HgZrO2Se (P4/mmm)

HgZrO2Se was modelled from CdTiO2S (P4/mmm; itself made from CdTiO3 by substitution) by replacing S by Se, then replacing Ti by Zr, then replacing Cd by Hg.

We optimised the atoms and lattice with plane-wave PBEsol in Quantum ESPRESSO, keeping the symmetry. For comparison we relaxed it with the machine-learned potential MACE-MPA-0.

Computing times, on virtual CPUs of a shared server
Method | k-points | One run
PBEsol (Quantum ESPRESSO) | 9×9×6 | 2.8 min on 1 CPU
MACE-MPA-0 | n/a | under 1 s on 1 CPU
One run is the wall time to compute the 5-atom cell from scratch, at fixed geometry with those k-points, plus any analysis of its bands, orbitals and charges, which differs between methods.

A machine-learned potential finds that this structure, once disturbed, distorts and gains at least 202 meV per atom. The density of states is a broadened average over interpolated bands, and can be 20% or more from the value at the Fermi level itself.

The crystal is tetragonal (P4/mmm). Its primitive cell in POSCAR format:
HgZrO2Se
1.0
4.0104 0 0
0 4.0104 0
0 0 5.7228
O Se Zr Hg
2 1 1 1
Direct
0.5 0 0.5
0 0.5 0.5
0.5 0.5 0
0.5 0.5 0.5
0 0 0

Formation energy (eV/atom): PBEsol gives −1.673, MACE-MPA-0 gives −1.748
Volume per atom (Å³): PBEsol gives 18.41, MACE-MPA-0 gives 19.33
Bulk modulus (GPa): MACE-MPA-0 gives 90
Density of states at E_F (states/eV per atom): PBEsol gives 0.30

It has no band gap in PBEsol, and the states at the Fermi level are mainly O p.

At 0 K, MACE-MPA-0 finds it unstable, with imaginary vibration at the zone centre (down to 184i cm⁻¹).